Tetragonal AgNi2AlO4 from first principles

AgNi2AlO4 was modelled from AgZn2AlO4 (I-42m) by replacing Zn by Ni.

We optimised the atoms and lattice with plane-wave r2SCAN in our DFT code, keeping the symmetry. For comparison we relaxed it with PBEsol (our DFT code) and the machine-learned potential PET-OMat-S.

Computing times, on virtual CPUs of a shared AMD EPYC server
Method | k-points | One run
r2SCAN (our DFT code) | 11×11×11 | 3.6 min on 1 CPU
PBEsol (our DFT code) | 11×11×11 | 2.2 min on 1 CPU
r2SCAN+rVV10 (our DFT code) | 11×11×11 | 1.8 min on 1 CPU
HSE06 (VASP) | 6×6×6 | not given
PET-OMat-S | n/a | under 1 s on 1 CPU
PBEsol+DMFT (w2dynamics) | 12×12×12 | not given
One run is the wall time to compute the 8-atom cell from scratch, at fixed geometry with those k-points, plus any analysis of its bands, orbitals and charges, which differs between methods. DMFT's k-points and times are for primitive cells, which can have fewer atoms, and one run covers its bands and all the iterations of its loop.

Bulk AgNi2AlO4 was computed with parallel spins. At its relaxed geometry under PBEsol, the lower of two antiparallel starts ends within 15 meV per magnetic atom, so the true order is left open. A review of the runs doubts the band gap, formation energy and highest phonon at Γ from r2SCAN (our DFT code) and r2SCAN+rVV10 (our DFT code), as the run may have ended in a false, metastable or unconverged electronic or spin state.

Tetragonal, I-42m (No. 121), with a = 4.883 Å, c = 7.801 Å
O 8i (0.299, 0.299, 0.140)
Al 2b (0, 0, 1/2)
Ni 4d (0, 1/2, 1/4)
Ag 2a (0, 0, 0)

Al has 4 O at 1.77 Å; Ni has 4 O at 1.96 Å; Ag has 4 O at 2.33 Å.

Method | Formation energy (eV/atom) | Spin moment per atom (μB) | Volume per atom (Å³) | Highest TO phonon at Γ (cm⁻¹)
r2SCAN | −1.384 | 0.50 | 11.63 | 703
PBEsol | −1.124 | 0.50 | 11.45 | 708
PET-OMat-S | n/a | n/a | 12.30 | 695

It has no band gap in r2SCAN. The hybrid HISS in our DFT code has no result, as its electronic state failed the program's own checks. The hybrid HSE06 in our DFT code has no result, as its electronic state failed the program's own checks. Dynamical mean-field theory (PBEsol+DMFT in w2dynamics; U = 8.9 eV and J = 0.93 eV on Ni d; a static U of 8 eV on O p) describes the paramagnet at 600 K. Such results depend on U and J, and a gap is typically 0.6 eV off. The paramagnet is an insulator, whose gap is set by a wide band with few states. It has a gap of about 2.1 eV and unscreened d moments of up to 1.9 μB.

At 0 K, r2SCAN finds it unstable, with imaginary vibration at the zone centre (down to 1359i cm⁻¹).